Relaxed structures from a DFT study of As on O's site in SnO2 (P42/mnm)

They can include metastable forms and reference structures, such as a clean host or a free molecule. Learned potentials proposed many of the starting structures, and made any amorphous part.

A periodic cell (AsO95Sn48, charge +4, atomic moments summing to 0.7 μB), relaxed in r2SCAN:
144
Lattice="-9.5187 -9.5187 0 9.5187 -9.5187 0 0 -9.5187 9.6027" pbc="T T T"
O -1.418 -15.775 0.015
Sn 9.418 -9.626 0.013
O 6.222 -8.087 0.002
Sn 4.743 -4.765 0
O 1.387 -3.273 0.001
O -1.466 -1.522 0.003
O -3.567 -7.937 0.159
As 1.457 -16.97 1.465
O -0.93 -18.13 1.618
Sn -2.422 -16.654 1.605
O 0.874 -15.315 1.608
O -3.82 -15.181 1.59
O -5.706 -13.379 1.593
O -0.88 -13.413 1.609
O 3.834 -13.358 1.595
Sn -2.322 -11.971 1.601
Sn -7.162 -11.947 1.601
Sn 2.362 -11.899 1.6
Sn 7.128 -11.916 1.609
O -3.732 -10.494 1.607
O 0.929 -10.456 1.598
O 5.689 -10.464 1.596
O -8.553 -10.39 1.602
O -5.782 -8.958 1.593
O -0.956 -8.685 1.599
O 3.817 -8.633 1.594
Sn 2.377 -7.156 1.574
Sn -5.259 -7.088 1.59
Sn -2.202 -7.144 1.599
O 0.879 -5.716 1.594
O -3.851 -5.645 1.586
O -0.989 -3.896 1.599
O -3.556 -7.939 3.032
O -1.456 -20.555 3.203
Sn -0.064 -19.126 3.245
O -3.313 -17.599 3.197
O 1.307 -17.52 3.157
O -1.427 -15.777 3.197
O -6.208 -15.748 3.163
O 3.441 -15.726 3.21
Sn -4.761 -14.275 3.183
O 1.461 -12.866 3.199
O -8.122 -12.81 3.194
O -3.295 -12.811 3.212
O 6.223 -12.796 3.217
O -6.209 -11.081 3.21
O -1.399 -11.026 3.2
O 3.314 -11.025 3.21
Sn -4.713 -9.742 3.24
Sn 0.018 -9.547 3.211
Sn 4.756 -9.544 3.193
O 1.427 -8.068 3.173
O -1.465 -6.25 3.228
Sn -0.008 -4.768 3.202
Sn -0.021 -14.287 3.252
Sn 4.736 -14.097 3.293
O 3.81 -18.178 4.726
Sn 2.39 -7.155 4.738
Sn -2.367 -21.432 4.84
O -3.824 -19.972 4.805
O 0.938 -19.95 4.81
O -0.969 -18.152 4.809
Sn -2.398 -16.674 4.797
Sn 2.42 -16.666 4.789
Sn 7.084 -16.655 4.811
O -3.798 -15.186 4.762
O 0.973 -15.219 4.79
O 5.7 -15.149 4.799
O -5.694 -13.366 4.777
O -0.919 -13.389 4.834
O 8.575 -13.401 4.808
Sn -7.173 -11.942 4.813
Sn -2.319 -11.905 4.806
Sn 2.345 -11.886 4.818
O -3.749 -10.422 4.848
O 0.938 -10.404 4.826
O -0.992 -8.614 4.774
O 3.813 -8.628 4.787
O 0.942 -5.701 4.785
O 3.793 -13.333 4.882
O -6.126 -15.731 6.301
Sn -4.707 -14.249 6.336
Sn 0.012 -23.863 6.386
O 1.433 -22.381 6.412
O -1.421 -20.523 6.413
O 3.291 -20.505 6.379
Sn -4.785 -19.056 6.382
Sn -0.023 -19.017 6.415
Sn 4.728 -19.04 6.409
O -3.383 -17.555 6.419
O 1.442 -17.578 6.371
O 6.17 -17.567 6.398
O -1.454 -15.774 6.399
O 3.337 -15.778 6.389
O 8.084 -15.792 6.408
Sn 0.007 -14.32 6.418
Sn 4.764 -14.298 6.438
O -3.285 -12.797 6.38
O 1.404 -12.803 6.409
O 6.211 -12.834 6.419
O -1.391 -10.967 6.415
O 3.286 -10.976 6.424
Sn 0.015 -9.466 6.41
O 1.488 -8.022 6.406
O 3.797 -22.86 7.906
Sn -6.963 -16.572 7.881
O -0.906 -22.942 7.974
Sn -2.341 -21.464 7.996
Sn 2.349 -21.404 7.982
O -3.766 -19.951 7.954
O 0.918 -19.953 7.988
O 5.696 -19.96 7.992
O -1.019 -18.145 8.042
O 3.81 -18.142 8.006
O 8.633 -18.088 8.048
Sn 2.374 -16.675 7.993
Sn 7.125 -16.663 8.014
Sn -2.435 -16.646 7.99
O 0.931 -15.211 8.01
O 5.7 -15.204 8.023
O -3.832 -15.144 7.991
O -0.951 -13.387 8.001
O 3.805 -13.385 8.005
Sn -2.364 -11.893 7.965
Sn 2.355 -11.93 7.997
O 0.982 -24.823 8.063
O -5.737 -18.173 8.088
O 1 -10.336 8.056
Sn 4.748 -23.595 9.504
Sn -0.017 -23.796 9.577
O 1.474 -22.397 9.6
O -3.303 -22.345 9.594
O 6.231 -22.301 9.585
O -6.188 -20.609 9.597
O -1.41 -20.562 9.596
O 3.318 -20.549 9.589
Sn -4.696 -19.267 9.574
Sn 0.011 -19.072 9.593
Sn 4.753 -19.057 9.6
O 1.423 -17.59 9.588
O -1.472 -15.763 9.572
O 3.301 -15.753 9.589
O -6.082 -15.722 9.552
Sn -0.007 -14.284 9.597

A periodic cell (AsO47Sn24, charge +1), relaxed in r2SCAN:
72
Lattice="9.5187 0 0 0 9.5187 0 0 0 9.6027" pbc="T T T"
O 8.093 3.325 0.03
Sn 4.816 4.667 0.013
Sn 9.481 4.831 0.001
O 6.178 6.191 0.021
O 1.291 6.5 0.009
Sn 0.32 8.536 0.037
O 3.736 0.93 1.557
Sn 7.18 2.326 1.628
Sn 2.376 2.511 1.646
O 5.729 3.803 1.622
O 0.999 4.032 1.591
O 3.865 5.6 1.578
O 8.577 5.742 1.61
Sn 7.059 7.136 1.641
O 5.643 8.62 1.586
O 8.498 0.825 1.662
Sn 2.531 7.076 1.677
O 1.03 8.435 1.876
Sn 9.48 0.04 3.211
Sn 4.758 0.053 3.196
O 1.429 1.508 3.17
O 6.183 1.503 3.232
O 3.347 3.323 3.213
O 8.091 3.331 3.205
Sn 4.817 4.739 3.225
Sn 9.514 4.816 3.218
O 1.552 6.152 3.231
O 6.209 6.215 3.237
O 3.416 8.033 3.232
O 8.043 8.062 3.198
O 3.845 0.95 4.796
O 8.587 0.938 4.827
Sn 2.372 2.399 4.76
Sn 7.18 2.405 4.815
O 0.91 3.843 4.792
O 5.718 3.821 4.822
O 3.873 5.679 4.791
O 8.622 5.753 4.825
Sn 2.405 7.152 4.793
Sn 7.158 7.191 4.817
O 0.918 8.585 4.777
O 5.723 8.641 4.78
O 1.467 1.446 6.279
O 3.327 3.324 6.347
Sn 0.025 0.017 6.373
Sn 4.815 0.018 6.376
O 6.312 1.432 6.437
O 8.086 3.351 6.418
Sn 0.029 4.796 6.399
Sn 4.777 4.761 6.38
O 1.572 6.138 6.364
O 6.204 6.225 6.376
O 3.398 8.045 6.362
O 8.011 8.153 6.458
O 0.948 8.364 7.74
Sn 2.436 2.394 7.881
Sn 2.521 7.081 7.922
O 3.889 0.933 7.956
Sn 7.166 2.42 8.017
O 5.709 3.838 7.98
O 0.987 3.991 8.027
O 3.868 5.617 8.041
O 8.576 5.734 7.992
Sn 7.059 7.103 7.989
O 5.654 8.57 8.016
O 8.835 1.156 8.088
As 0.688 1.433 9.398
Sn 4.76 0.041 9.584
O 6.216 1.49 9.589
O 3.319 3.251 9.595
O 7.968 8.005 9.601
O 3.257 8.089 9.593

A periodic cell (AsO95Sn48, charge +3), relaxed in r2SCAN:
144
Lattice="-9.5187 -9.5187 0 9.5187 -9.5187 0 0 -9.5187 9.6027" pbc="T T T"
O -1.465 -15.774 0.013
Sn 9.401 -9.545 0.032
O -3.458 -8.007 0.034
O -1.526 -6.207 0.007
As 1.343 -17.001 1.399
Sn -2.472 -16.666 1.605
Sn 3.77 -16.447 1.56
O 0.792 -15.309 1.573
O -3.854 -15.176 1.583
O -0.896 -13.385 1.601
O 3.812 -13.392 1.584
O -5.716 -13.349 1.587
Sn -2.34 -11.956 1.596
Sn -7.177 -11.912 1.598
Sn 2.337 -11.915 1.591
Sn 7.135 -11.869 1.601
O -3.744 -10.505 1.601
O 0.9 -10.465 1.593
O 5.66 -10.455 1.593
O -8.606 -10.398 1.614
O -5.647 -8.88 1.6
O -0.961 -8.648 1.593
O 3.793 -8.62 1.586
Sn -2.337 -7.183 1.595
Sn 2.356 -7.137 1.562
O -4.036 -5.795 1.58
O 0.876 -5.691 1.588
O -0.982 -3.843 1.59
O -1.103 -18.216 1.655
O 1.235 -17.519 3.126
O -6.227 -15.726 3.148
O -1.486 -20.557 3.228
Sn -0.111 -19.113 3.247
O -3.379 -17.571 3.213
O -1.47 -15.772 3.189
Sn -4.778 -14.256 3.175
Sn -0.053 -14.292 3.238
O 1.447 -12.883 3.194
O -8.127 -12.805 3.192
O -3.296 -12.817 3.205
O 6.219 -12.803 3.184
O -6.222 -11.028 3.199
O -1.431 -11 3.199
O 3.284 -11.024 3.194
Sn -4.692 -9.687 3.234
Sn -0.008 -9.528 3.201
Sn 4.719 -9.538 3.189
O 1.42 -8.064 3.153
O -3.428 -8.025 3.158
O -1.523 -6.207 3.18
Sn -0.041 -4.757 3.184
Sn 4.745 -14.107 3.3
O 3.385 -15.644 3.351
O 3.781 -18.158 4.729
Sn 2.364 -7.135 4.71
Sn 2.337 -21.432 4.796
O 0.911 -19.938 4.806
O -1.003 -18.145 4.821
Sn -2.425 -16.665 4.801
Sn 2.363 -16.674 4.803
Sn 7.088 -16.653 4.794
O -3.818 -15.168 4.756
O 0.915 -15.229 4.792
O 5.699 -15.135 4.814
O -0.932 -13.371 4.822
O 8.551 -13.386 4.798
O -5.696 -13.33 4.765
Sn -2.341 -11.893 4.799
Sn 2.324 -11.884 4.812
Sn 7.109 -11.917 4.838
O 5.654 -10.455 4.798
O 0.916 -10.409 4.811
O -0.959 -8.584 4.786
O 3.779 -8.617 4.781
O 0.9 -5.699 4.766
O 3.808 -13.288 4.88
O -3.799 -10.446 4.856
O -6.161 -15.691 6.258
Sn -4.718 -14.226 6.327
Sn -0.018 -23.845 6.37
O 1.422 -22.376 6.396
O -1.455 -20.518 6.406
O 3.252 -20.476 6.375
Sn -4.813 -19.039 6.38
Sn -0.046 -19.025 6.415
Sn 4.705 -19.027 6.402
O 1.414 -17.581 6.381
O 6.16 -17.569 6.392
O -3.4 -17.55 6.415
O -1.475 -15.762 6.396
O 3.29 -15.758 6.395
O 8.051 -15.77 6.401
Sn -0.021 -14.304 6.416
Sn 4.731 -14.292 6.435
O -3.282 -12.788 6.379
O 1.393 -12.799 6.412
O 6.189 -12.835 6.42
O -1.411 -10.951 6.404
O 3.248 -10.95 6.418
Sn 0.004 -9.466 6.409
O 1.471 -8.018 6.371
Sn -7.004 -16.552 7.822
O 3.829 -22.794 7.888
O -3.819 -19.967 7.939
O 0.922 -24.822 8.031
O -0.932 -22.919 7.963
Sn -2.374 -21.449 7.992
Sn 2.33 -21.401 7.975
O 0.892 -19.958 7.993
O 5.665 -19.959 7.99
O -1 -18.127 8.025
O 3.783 -18.133 8
O 8.607 -18.067 8.029
Sn 2.349 -16.662 7.995
Sn 7.095 -16.656 8.002
Sn -2.435 -16.645 7.998
O 0.893 -15.21 8.01
O 5.664 -15.198 8.017
O -3.813 -15.114 7.961
O -0.963 -13.365 7.999
O 3.789 -13.355 8.003
Sn -2.371 -11.867 7.963
Sn 2.335 -11.894 8.005
O -5.766 -18.141 8.075
O 0.967 -10.316 8.062
O -6.114 -15.603 9.37
Sn 4.77 -23.585 9.478
Sn -0.06 -23.792 9.561
O -3.309 -22.352 9.589
O 1.453 -22.406 9.585
O 6.244 -22.293 9.597
O -6.21 -20.547 9.601
O -1.443 -20.538 9.585
O 3.292 -20.547 9.592
Sn -4.681 -19.211 9.574
Sn -0.016 -19.055 9.595
Sn 4.721 -19.052 9.594
O 1.413 -17.587 9.585
O 6.174 -17.593 9.589
O 3.279 -15.734 9.582
Sn -0.036 -14.276 9.599
Sn 4.721 -14.265 9.596
O 1.386 -12.788 9.601
O -1.473 -10.997 9.588

A periodic cell (AsO95Sn48, charge +5), relaxed in r2SCAN:
144
Lattice="-9.5187 -9.5187 0 9.5187 -9.5187 0 0 -9.5187 9.6027" pbc="T T T"
O 3.198 -15.823 0.001
Sn -4.751 -14.271 0
Sn 4.703 -14.305 0
Sn 0.055 -14.168 0
O 6.151 -12.871 0
O -3.315 -12.812 0
O 1.496 -12.808 0
O -6.181 -10.983 0
O -1.464 -10.982 0
O 3.284 -10.96 0
O 7.739 -10.832 0
Sn -4.741 -9.509 0
Sn -0.017 -9.501 0
Sn 4.687 -9.485 0
O -3.335 -8.051 0
O 1.421 -8.007 0
O 6.173 -8.02 0
O -1.557 -6.173 0
O 3.279 -6.161 0
Sn -0.024 -4.912 0
O 1.487 -3.263 0
Sn 0.07 -1.829 0
O -0.905 -18.044 1.449
O -0.81 -3.571 1.448
O 0.898 -15.291 1.559
O -3.81 -15.166 1.589
O -5.642 -13.371 1.61
O -0.961 -13.414 1.583
O 3.798 -13.382 1.605
Sn -2.394 -11.89 1.601
Sn 2.374 -11.869 1.605
Sn 6.94 -11.9 1.627
O -8.542 -10.486 1.562
O -3.872 -10.435 1.614
O 0.906 -10.432 1.596
O 5.585 -10.418 1.609
O -5.759 -8.611 1.584
O -0.941 -8.569 1.601
O 3.834 -8.54 1.609
Sn -2.414 -7.147 1.605
Sn 2.372 -7.115 1.595
O -3.928 -5.732 1.601
O 0.898 -5.649 1.618
Sn -2.535 -16.689 1.676
Sn 2.496 -16.564 1.741
Sn -6.944 -11.873 1.685
O -1.495 -20.444 3.127
Sn 0.012 -19.059 3.175
O 1.43 -17.573 3.166
O -1.467 -15.761 3.173
O -6.226 -15.705 3.185
Sn -4.744 -14.272 3.231
Sn -0.029 -14.29 3.208
Sn 4.761 -14.263 3.221
O 1.433 -12.851 3.17
O 6.232 -12.851 3.232
O -8.029 -12.805 3.18
O -3.293 -12.814 3.208
O -1.462 -10.957 3.187
O 3.27 -10.967 3.204
Sn -4.745 -9.494 3.225
Sn -0.012 -9.511 3.199
Sn 4.693 -9.502 3.223
O 1.436 -8.057 3.174
O -3.304 -8.049 3.21
O -1.488 -6.121 3.15
Sn -0.005 -4.685 3.195
O -3.311 -17.622 3.256
O 3.299 -15.689 3.31
O -6.195 -10.934 3.276
Sn 2.33 -7.134 4.746
O -0.918 -22.825 4.792
Sn -2.37 -21.367 4.81
Sn 2.348 -21.433 4.832
O 0.9 -19.97 4.786
O -5.719 -18.085 4.815
O -0.906 -18.095 4.771
O 3.799 -18.087 4.788
Sn -2.348 -16.632 4.829
O -3.82 -15.203 4.802
O 0.878 -15.201 4.816
O 5.699 -15.203 4.801
O -5.681 -13.331 4.803
O -0.919 -13.307 4.811
O 3.838 -13.33 4.8
Sn 2.347 -11.915 4.771
Sn -2.371 -11.849 4.793
O 0.899 -10.452 4.817
O -3.843 -10.43 4.819
O 5.676 -10.43 4.784
O -0.905 -8.576 4.832
Sn -2.348 -7.113 4.774
O 0.877 -5.683 4.788
Sn 2.331 -16.652 4.857
O 6.206 -17.62 6.346
O -6.221 -15.689 6.294
O 3.323 -10.934 6.327
Sn -0.029 -23.808 6.396
O 1.433 -22.369 6.433
O -1.462 -20.476 6.416
O 3.271 -20.487 6.4
Sn -4.745 -19.013 6.378
Sn -0.012 -19.029 6.404
Sn 4.693 -19.02 6.379
O -3.305 -17.567 6.394
O 1.435 -17.575 6.429
O 8.052 -15.762 6.43
O 3.292 -15.705 6.418
Sn -4.758 -14.263 6.383
Sn 4.775 -14.272 6.372
Sn -0.005 -14.204 6.409
O -3.287 -12.851 6.371
O 1.489 -12.805 6.423
O 6.226 -12.814 6.395
Sn 0.012 -9.541 6.428
O 1.431 -8.056 6.439
O -1.488 -15.639 6.453
O -1.495 -10.926 6.476
Sn 6.982 -16.689 7.926
Sn -7.023 -16.564 7.863
Sn 2.575 -11.873 7.918
O 0.899 -24.807 8.043
O -0.961 -22.932 8.021
O 3.798 -22.9 7.998
Sn -2.395 -21.408 8.002
Sn 2.374 -21.388 7.998
O -3.872 -19.953 7.989
O 0.907 -19.951 8.007
O 5.585 -19.936 7.994
O -5.76 -18.13 8.02
O -0.941 -18.088 8.003
O 3.834 -18.058 7.994
Sn -2.414 -16.666 7.998
Sn 2.372 -16.634 8.009
O -3.929 -15.252 8.002
O 0.897 -15.168 7.985
O 5.708 -15.166 8.014
O 3.877 -13.37 7.994
Sn -2.579 -11.9 7.976
O 0.977 -10.486 8.041
O 8.61 -18.046 8.154
O -0.809 -13.089 8.156
As -0.061 -26.93 9.601
O -1.224 -25.502 9.602

A periodic cell (AsO47Sn24, charge +5), relaxed in r2SCAN:
72
Lattice="9.5187 0 0 0 9.5187 0 0 0 9.6027" pbc="T T T"
O 6.379 1.431 0.001
O 8.036 3.341 0.001
Sn 4.774 4.771 0.001
Sn 9.487 4.76 0.001
O 6.179 6.213 -0.001
O 7.857 8.015 0.001
Sn 5.118 9.451 0.007
Sn 9.08 9.496 0.011
O 3.662 0.827 1.369
O 1.046 8.752 1.381
O 8.654 1.036 1.621
Sn 7.133 2.474 1.635
O 0.911 3.817 1.584
O 5.616 3.827 1.601
O 3.814 5.658 1.596
O 8.616 5.674 1.603
Sn 7.114 7.029 1.65
Sn 2.491 2.6 1.725
Sn 2.327 7.014 1.654
O 5.673 8.533 1.663
O 1.533 1.464 3.132
O 6.137 1.452 3.144
O 3.233 8.085 3.148
O 8.144 8.085 3.128
Sn 0.035 0.058 3.208
O 8.037 3.299 3.233
Sn 9.48 4.735 3.231
Sn 4.803 4.815 3.24
O 1.381 6.229 3.23
Sn 4.734 9.474 3.224
O 3.39 3.33 3.299
O 6.239 6.238 3.258
O 3.799 0.876 4.804
O 8.595 0.95 4.799
Sn 2.369 2.349 4.801
Sn 7.068 2.339 4.801
O 0.928 3.805 4.801
O 5.708 3.856 4.8
O 3.833 5.746 4.802
O 8.594 5.699 4.8
Sn 2.359 7.165 4.801
Sn 7.238 7.218 4.8
O 5.71 8.593 4.799
O 0.963 8.674 4.805
O 3.397 3.328 6.297
O 6.239 6.244 6.346
Sn 0.029 0.067 6.393
O 8.039 3.293 6.371
Sn 9.475 4.738 6.37
Sn 4.809 4.813 6.36
O 1.381 6.228 6.371
Sn 4.741 9.469 6.375
O 6.143 1.447 6.46
O 1.526 1.473 6.473
O 3.238 8.082 6.456
O 8.147 8.088 6.476
Sn 2.488 2.619 7.871
Sn 2.333 7.003 7.946
O 5.67 8.538 7.947
O 8.661 1.03 7.994
Sn 7.136 2.47 7.972
O 0.908 3.826 8.016
O 5.62 3.825 8.002
O 3.812 5.644 8.003
O 8.613 5.674 8
Sn 7.115 7.034 7.954
O 3.649 0.824 8.233
O 1.069 8.761 8.234
As 2.3 0.202 9.566
O 3.247 3.285 9.601
O 1.45 6.221 9.601
O 3.246 8.194 9.599

A periodic cell (AsO47Sn24, charge +5), relaxed in r2SCAN:
72
Lattice="9.5187 0 0 0 9.5187 0 0 0 9.6027" pbc="T T T"
O 6.468 1.357 0.027
O 3.25 3.272 0.012
O 8.027 3.341 0.025
Sn 4.76 4.77 0.022
Sn 9.492 4.753 0.02
O 1.459 6.215 0.008
O 6.181 6.195 0.016
O 7.912 7.949 0.02
Sn 5.063 9.485 0.045
Sn 8.937 0.039 0.062
O 1.003 8.779 1.332
O 3.748 0.865 1.45
O 0.925 3.793 1.595
O 5.589 3.817 1.618
O 3.815 5.684 1.608
O 8.616 5.659 1.623
O 8.653 1.083 1.692
Sn 7.117 2.498 1.669
Sn 2.508 2.551 1.733
Sn 2.317 7.038 1.659
Sn 7.107 7.017 1.668
O 5.68 8.528 1.669
O 8.145 8.087 3.139
Sn 0.039 0.053 3.232
O 1.542 1.442 3.157
O 6.153 1.454 3.175
Sn 9.494 4.728 3.243
O 1.381 6.237 3.235
O 3.216 8.102 3.156
Sn 4.731 9.489 3.229
O 3.367 3.343 3.308
O 8.025 3.321 3.262
Sn 4.785 4.818 3.256
O 6.239 6.227 3.278
O 3.806 0.88 4.829
O 8.6 0.954 4.818
Sn 2.372 2.35 4.815
Sn 7.07 2.341 4.822
O 0.921 3.798 4.82
O 5.7 3.851 4.812
O 8.599 5.708 4.811
O 3.837 5.752 4.821
Sn 2.365 7.167 4.809
Sn 7.235 7.219 4.817
O 5.703 8.591 4.813
O 0.959 8.666 4.826
O 3.39 3.342 6.306
Sn 0.026 0.068 6.404
O 8.031 3.298 6.392
Sn 9.467 4.741 6.382
Sn 4.819 4.807 6.373
O 1.38 6.223 6.374
O 6.24 6.244 6.367
Sn 4.745 9.466 6.401
O 6.158 1.44 6.482
O 1.521 1.476 6.487
O 3.243 8.07 6.472
O 8.14 8.098 6.5
Sn 2.495 2.626 7.882
Sn 2.34 6.971 7.946
O 8.693 1.058 8.005
Sn 7.131 2.475 7.993
O 0.912 3.832 8.027
O 5.602 3.803 8.027
O 3.82 5.631 8.014
O 8.606 5.665 8.016
Sn 7.109 7.035 7.977
O 5.669 8.551 7.997
O 3.648 0.828 8.2
O 1.077 8.756 8.239
As 2.187 0.149 9.45
O 3.226 8.211 9.595

A periodic cell (AsO47Sn24, charge +5), relaxed in HSE06:
72
Lattice="9.5187 0 0 0 9.5187 0 0 0 9.6027" pbc="T T T"
Sn 4.746 0.039 0
O 6.193 1.518 0
As 9.454 1.629 0.004
O 8.302 3.074 0.002
O 3.211 3.263 0
Sn 4.761 4.742 0
Sn 0.084 4.751 0
O 6.195 6.173 0
O 1.463 6.329 0
Sn 0.151 7.856 -0.001
O 3.336 8.051 0
O 7.797 8.15 0
O 8.63 1.013 1.439
O 8.708 5.856 1.483
O 3.805 0.959 1.591
O 0.929 3.8 1.578
O 5.655 3.832 1.592
O 3.87 5.625 1.606
Sn 6.981 7.133 1.633
O 1.018 8.57 1.599
O 5.596 8.616 1.611
Sn 7.001 2.365 1.673
Sn 2.531 2.505 1.734
Sn 2.604 7.161 1.69
O 1.458 1.479 3.135
O 8.059 3.355 3.133
O 8.058 8.131 3.12
Sn 4.759 0.033 3.24
O 6.257 1.433 3.25
Sn 0.008 4.817 3.2
O 1.517 6.206 3.163
O 6.273 6.207 3.239
Sn 0.041 9.51 3.191
O 3.334 3.363 3.295
Sn 4.817 4.78 3.253
O 3.335 8.097 3.269
O 3.814 0.964 4.802
O 8.678 0.963 4.801
Sn 2.318 2.377 4.8
Sn 7.234 2.424 4.802
O 0.875 3.838 4.801
O 5.749 3.834 4.802
O 3.887 5.722 4.801
O 8.651 5.767 4.801
Sn 2.368 7.112 4.801
Sn 7.205 7.232 4.801
O 0.92 8.588 4.802
O 5.713 8.623 4.801
O 3.334 3.362 6.307
Sn 4.818 4.78 6.349
O 3.336 8.096 6.334
Sn 4.76 0.032 6.362
O 6.26 1.43 6.355
Sn 0.008 4.816 6.403
O 1.52 6.202 6.44
O 6.273 6.208 6.364
Sn 0.04 9.511 6.412
O 1.456 1.482 6.466
O 8.06 3.354 6.471
O 8.057 8.132 6.483
Sn 7.003 2.365 7.931
Sn 2.532 2.504 7.869
Sn 2.604 7.16 7.912
O 3.806 0.958 8.011
O 0.929 3.796 8.026
O 5.656 3.833 8.011
O 3.872 5.625 7.996
Sn 6.982 7.133 7.97
O 1.018 8.566 8
O 5.595 8.614 7.992
O 8.708 5.854 8.118
O 8.635 1.014 8.166

A periodic cell (AsO47Sn24, charge +4, net moment 1 μB), relaxed in HSE06:
72
Lattice="9.5187 0 0 0 9.5187 0 0 0 9.6027" pbc="T T T"
O 1.397 6.233 0
Sn 9.399 9.395 0.008
O 5.962 1.598 0.151
As 1.456 2.108 1.468
O 3.759 0.588 1.583
O 8.535 0.838 1.612
Sn 4.269 2.447 1.566
Sn 7.281 2.405 1.605
O 0.812 3.736 1.607
O 5.662 3.889 1.574
O 8.56 5.586 1.607
O 3.813 5.676 1.586
Sn 2.337 7.127 1.6
Sn 7.171 7.077 1.612
O 5.784 8.559 1.598
O 0.957 8.675 1.594
O 5.96 1.602 3.032
O 1.274 1.544 3.138
O 3.465 3.315 3.182
O 8.079 3.255 3.227
O 1.394 6.234 3.19
O 6.216 6.293 3.227
O 3.319 7.942 3.211
O 8.117 7.97 3.2
Sn 4.802 9.311 3.23
Sn 9.483 4.785 3.256
Sn 4.74 4.964 3.267
Sn 9.458 9.443 3.253
O 3.792 0.858 4.718
Sn 2.425 2.385 4.719
O 8.483 0.893 4.789
Sn 7.066 2.402 4.808
O 0.986 3.845 4.772
O 5.737 3.944 4.766
O 8.574 5.627 4.844
O 3.783 5.717 4.845
Sn 2.312 7.148 4.825
Sn 7.207 7.154 4.842
O 5.765 8.64 4.841
O 0.945 8.686 4.826
O 3.423 3.292 6.28
Sn 4.705 0.011 6.39
Sn 9.512 0.104 6.424
O 1.482 1.542 6.38
O 6.108 1.526 6.413
O 8.081 3.232 6.407
Sn 0.019 4.68 6.405
Sn 4.81 4.811 6.37
O 1.381 6.236 6.416
O 6.221 6.275 6.393
O 3.272 8.075 6.402
O 8.155 8.066 6.428
Sn 2.568 2.494 7.864
O 3.759 5.683 7.914
Sn 7.068 2.419 8.003
O 5.702 3.933 8.001
O 8.583 5.603 7.975
Sn 7.184 7.123 7.957
Sn 2.32 7.16 7.978
O 5.753 8.639 7.952
O 3.763 0.873 8.07
O 8.536 0.933 8.085
O 0.99 3.76 8.066
O 0.984 8.755 8.053
O 3.45 3.311 9.537
Sn 4.732 4.981 9.503
O 8.079 3.26 9.587
Sn 9.492 4.786 9.572
O 6.215 6.287 9.575
O 3.341 7.925 9.583
O 8.093 7.935 9.598
Sn 4.808 9.306 9.566

A periodic cell (AsO47Sn24, charge +3), relaxed in HSE06:
72
Lattice="9.5187 0 0 0 9.5187 0 0 0 9.6027" pbc="T T T"
Sn 4.725 0.045 0.011
As 0.186 1.251 0.013
O 6.183 1.507 0.01
O 3.253 3.253 0.009
O 8.091 3.269 0.011
Sn 4.782 4.718 0.01
Sn 9.467 4.786 0.011
O 6.146 6.203 0.01
O 1.298 6.456 0.01
O 7.917 7.991 0.01
O 3.243 8.071 0.01
Sn 0.319 8.311 0.011
O 8.68 1.091 1.512
O 3.741 0.942 1.596
Sn 7.082 2.424 1.63
O 5.652 3.844 1.623
O 0.945 3.901 1.583
O 3.829 5.588 1.594
O 8.582 5.733 1.603
Sn 7.02 7.12 1.636
O 5.614 8.622 1.6
Sn 2.454 2.524 1.709
Sn 2.55 7.096 1.711
O 1.031 8.448 1.864
Sn 0.01 0.014 3.228
Sn 4.757 0.041 3.226
O 1.43 1.508 3.165
O 6.236 1.466 3.207
O 8.049 3.345 3.197
Sn 9.505 4.802 3.22
O 1.537 6.147 3.226
O 6.209 6.245 3.248
O 8.022 8.145 3.151
O 3.331 3.337 3.281
Sn 4.795 4.776 3.254
O 3.399 8.032 3.269
O 3.8 0.944 4.812
O 8.624 0.954 4.811
Sn 2.33 2.384 4.81
Sn 7.171 2.407 4.812
O 0.872 3.826 4.811
O 5.718 3.839 4.812
O 3.866 5.692 4.811
O 8.62 5.772 4.812
Sn 2.376 7.128 4.812
Sn 7.166 7.23 4.812
O 0.936 8.617 4.811
O 5.723 8.674 4.811
O 3.333 3.338 6.339
Sn 0.01 0.015 6.395
Sn 4.758 0.04 6.396
O 6.239 1.463 6.418
O 8.05 3.345 6.427
Sn 4.796 4.777 6.368
Sn 9.506 4.801 6.403
O 1.538 6.145 6.398
O 6.209 6.246 6.376
O 3.4 8.032 6.354
O 1.429 1.511 6.457
O 8.023 8.146 6.473
O 1.03 8.448 7.759
Sn 2.457 2.525 7.911
Sn 2.551 7.096 7.911
O 3.743 0.942 8.026
Sn 7.083 2.424 7.994
O 5.653 3.844 8
O 0.945 3.898 8.043
O 3.83 5.588 8.028
O 8.583 5.732 8.02
Sn 7.021 7.12 7.988
O 5.614 8.621 8.024
O 8.685 1.095 8.112
